Relaxed structures: Ti5C2N3

Biaxial strain was applied to Ti5C2N3 in the (0001) plane. Positive strain is tensile. Indices refer to the conventional cell of the ordered crystal (R-3m). On the cubic axes of the simpler crystal in which C and N aren't told apart, (0001) is of the type {111}. The atoms and the rest of the lattice relaxed, so that the only stress is the imposed one.

Ti5C2N3 (R-3m), -2% biaxial strain in the (0001) plane, relaxed in PBEsol (Quantum ESPRESSO):
{"group": "R-3m", "cell": {"a": 2.938, "c": 37.174}, "sites": [["C", "6c", 0, 0, 0.2991], ["N", "3b", 0, 0, 0.5], ["N", "6c", 0, 0, 0.101], ["Ti", "3a", 0, 0, 0], ["Ti", "6c", 0, 0, 0.1991], ["Ti", "6c", 0, 0, 0.4]]}

Ti5C2N3 (R-3m), -1% biaxial strain in the (0001) plane, relaxed in PBEsol (Quantum ESPRESSO):
{"group": "R-3m", "cell": {"a": 2.968, "c": 36.954}, "sites": [["C", "6c", 0, 0, 0.2991], ["N", "3b", 0, 0, 0.5], ["N", "6c", 0, 0, 0.1011], ["Ti", "3a", 0, 0, 0], ["Ti", "6c", 0, 0, 0.1991], ["Ti", "6c", 0, 0, 0.4]]}

Ti5C2N3 (R-3m), +1% biaxial strain in the (0001) plane, relaxed in PBEsol (Quantum ESPRESSO):
{"group": "R-3m", "cell": {"a": 3.028, "c": 36.54}, "sites": [["C", "6c", 0, 0, 0.299], ["N", "3b", 0, 0, 0.5], ["N", "6c", 0, 0, 0.1012], ["Ti", "3a", 0, 0, 0], ["Ti", "6c", 0, 0, 0.1991], ["Ti", "6c", 0, 0, 0.4]]}

Ti5C2N3 (R-3m), +2% biaxial strain in the (0001) plane, relaxed in PBEsol (Quantum ESPRESSO):
{"group": "R-3m", "cell": {"a": 3.058, "c": 36.34}, "sites": [["C", "6c", 0, 0, 0.299], ["N", "3b", 0, 0, 0.5], ["N", "6c", 0, 0, 0.1013], ["Ti", "3a", 0, 0, 0], ["Ti", "6c", 0, 0, 0.1991], ["Ti", "6c", 0, 0, 0.4001]]}

Ti5C2N3 (R-3m), +2% biaxial strain in the (0001) plane, other dimensions held, relaxed in PBEsol (Quantum ESPRESSO):
{"group": "R-3m", "cell": {"a": 3.058, "c": 36.742}, "sites": [["C", "6c", 0, 0, 0.299], ["N", "3b", 0, 0, 0.5], ["N", "6c", 0, 0, 0.1013], ["Ti", "3a", 0, 0, 0], ["Ti", "6c", 0, 0, 0.1991], ["Ti", "6c", 0, 0, 0.4]]}
